Relaxed structures: HfNb4C2N3

Hydrostatic pressure was applied to HfNb4C2N3. The atoms and the lattice relaxed at each pressure.

HfNb4C2N3 (R3m), unstable to distortion according to a learned potential, relaxed in r2SCAN (VASP):
{"group": "R3m", "cell": {"a": 3.156, "c": 38.795}, "sites": [["C", "3a", 0, 0, 0.4009], ["C", "3a", 0, 0, 0.5989], ["Hf", "3a", 0, 0, 0.2991], ["N", "3a", 0, 0, 0.0004], ["N", "3a", 0, 0, 0.1986], ["N", "3a", 0, 0, 0.8007], ["Nb", "3a", 0, 0, 0.0984], ["Nb", "3a", 0, 0, 0.5007], ["Nb", "3a", 0, 0, 0.703], ["Nb", "3a", 0, 0, 0.8995]]}

HfNb4C2N3 (R3m), at 4 GPa, relaxed in PBEsol (VASP):
{"group": "R3m", "cell": {"a": 3.119, "c": 38.349}, "sites": [["C", "3a", 0, 0, 0.401], ["C", "3a", 0, 0, 0.5986], ["Hf", "3a", 0, 0, 0.2993], ["N", "3a", 0, 0, 0.0008], ["N", "3a", 0, 0, 0.1986], ["N", "3a", 0, 0, 0.8005], ["Nb", "3a", 0, 0, 0.0991], ["Nb", "3a", 0, 0, 0.5003], ["Nb", "3a", 0, 0, 0.7025], ["Nb", "3a", 0, 0, 0.8993]]}

HfNb4C2N3 (R3m), at 8 GPa, relaxed in PBEsol (VASP):
{"group": "R3m", "cell": {"a": 3.107, "c": 38.196}, "sites": [["C", "3a", 0, 0, 0.401], ["C", "3a", 0, 0, 0.5986], ["Hf", "3a", 0, 0, 0.2993], ["N", "3a", 0, 0, 0.0008], ["N", "3a", 0, 0, 0.1987], ["N", "3a", 0, 0, 0.8005], ["Nb", "3a", 0, 0, 0.0992], ["Nb", "3a", 0, 0, 0.5002], ["Nb", "3a", 0, 0, 0.7024], ["Nb", "3a", 0, 0, 0.8992]]}

HfNb4C2N3 (R3m), at 16 GPa, relaxed in PBEsol (VASP):
{"group": "R3m", "cell": {"a": 3.084, "c": 37.914}, "sites": [["C", "3a", 0, 0, 0.401], ["C", "3a", 0, 0, 0.5986], ["Hf", "3a", 0, 0, 0.2994], ["N", "3a", 0, 0, 0.0008], ["N", "3a", 0, 0, 0.1987], ["N", "3a", 0, 0, 0.8005], ["Nb", "3a", 0, 0, 0.0994], ["Nb", "3a", 0, 0, 0.5001], ["Nb", "3a", 0, 0, 0.7023], ["Nb", "3a", 0, 0, 0.8992]]}

HfNb4C2N3 (R3m), at 16 GPa, relaxed in r2SCAN (VASP):
{"group": "R3m", "cell": {"a": 3.105, "c": 38.193}, "sites": [["C", "3a", 0, 0, 0.4009], ["C", "3a", 0, 0, 0.5989], ["Hf", "3a", 0, 0, 0.2992], ["N", "3a", 0, 0, 0.0005], ["N", "3a", 0, 0, 0.1987], ["N", "3a", 0, 0, 0.8005], ["Nb", "3a", 0, 0, 0.0988], ["Nb", "3a", 0, 0, 0.5004], ["Nb", "3a", 0, 0, 0.7026], ["Nb", "3a", 0, 0, 0.8994]]}
